Relaxed structures: BaSiSe3

In BaSiSe3, every Se atom was replaced by S or Te. Each began in the structure of BaSiSe3, and the atoms and the lattice relaxed within its symmetry.

BaSiTe3 (C2/m), unstable to distortion according to a learned potential, relaxed in PBEsol (VASP):
{"group": "C2/m", "cell": {"a": 12.26, "b": 10.13, "c": 5.525, "beta": 93.13}, "sites": [["Ba", "4i", 0.1838, 0, 0.7695], ["Si", "4g", 0, 0.3347, 0], ["Te", "4i", 0.1096, 0.5, 0.7614], ["Te", "8j", 0.1357, 0.2105, 0.2588]]}
